Relaxed structures: Au2Cu3

Films of Au2Cu3 were cut with (110) or (101) faces. Each has the bulk's composition, and bare surfaces. Indices refer to the conventional cell of the ordered crystal (I4/mmm). On the cubic axes of the simpler crystal in which Cu and Au aren't told apart, (110) is of the type {110} and (101) is of the type {510}. The in-plane lattice was held at the bulk's, and all atoms relaxed.

The (110) surface of Au2Cu3 (I4/mmm), 8.6 Å film, relaxed in r2SCAN (VASP):
20
Lattice="4.3903 0 0 -2.1951 7.2347 0 0 0 19.4788" pbc="T T F"
Au 0 1.511 6.417
Au 2.195 5.723 6.417
Cu 2.195 0 6.49
Cu 2.195 2.992 6.507
Cu 0 4.243 6.507
Cu 0 0 8.583
Cu 0 3.001 8.637
Cu 2.195 4.234 8.637
Au 2.195 1.492 8.685
Au 0 5.743 8.685
Au 0 1.492 10.794
Cu 2.195 3.001 10.842
Cu 0 4.234 10.842
Au 2.195 5.743 10.794
Cu 2.195 0 10.896
Cu 0 0 12.989
Cu 0 2.992 12.972
Cu 2.195 4.243 12.972
Au 2.195 1.511 13.062
Au 0 5.723 13.062

The (110) surface of Au2Cu3 (I4/mmm), 8.6 Å film, relaxed in PBEsol (Quantum ESPRESSO):
20
Lattice="4.3432 0 0 -2.1716 7.2049 0 0 0 19.4788" pbc="T T F"
Cu 2.172 0 6.508
Au 0 1.499 6.466
Cu 2.172 2.982 6.52
Cu 0 4.223 6.52
Au 2.172 5.706 6.466
Cu 0 0 8.61
Cu 0 2.99 8.649
Cu 2.172 4.214 8.649
Au 2.172 1.485 8.686
Au 0 5.72 8.686
Au 0 1.485 10.793
Cu 2.172 2.99 10.83
Cu 0 4.214 10.83
Au 2.172 5.72 10.793
Cu 2.172 0 10.868
Cu 0 0 12.971
Au 2.172 1.499 13.013
Cu 0 2.982 12.959
Cu 2.172 4.223 12.959
Au 0 5.706 13.013

The (101) surface of Au2Cu3 (I4/mmm), 9.0 Å film, relaxed in r2SCAN (VASP):
15
Lattice="3.1044 0 0 -1.5522 7.3992 0 0 0 21.3484" pbc="T T F"
Au 1.552 1.242 6.489
Cu 1.552 3.801 7.161
Cu 1.552 6.865 7.622
Cu 0 2.285 8.304
Au 0 5.079 8.754
Au 1.552 0.536 9.55
Cu 1.552 3.23 10.016
Cu 1.552 6.161 10.674
Cu 0 1.694 11.333
Au 0 4.388 11.798
Au 0 7.243 12.595
Cu 1.552 2.638 13.045
Cu 1.552 5.458 13.727
Cu 0 1.123 14.187
Au 0 3.681 14.859

The (101) surface of Au2Cu3 (I4/mmm), 9.0 Å film, relaxed in PBEsol (Quantum ESPRESSO):
15
Lattice="3.0711 0 0 -1.5356 7.3666 0 0 0 21.3484" pbc="T T F"
Au 1.536 1.241 6.564
Cu 1.536 3.81 7.159
Cu 1.536 6.78 7.603
Cu 0 2.316 8.349
Au 0 5.043 8.796
Au 1.536 0.515 9.509
Cu 1.536 3.23 10.067
Cu 1.536 6.134 10.674
Cu 0 1.672 11.282
Au 0 4.387 11.839
Au 0 7.226 12.553
Cu 1.536 2.586 12.999
Cu 1.536 5.489 13.745
Cu 0 1.092 14.19
Au 0 3.661 14.785
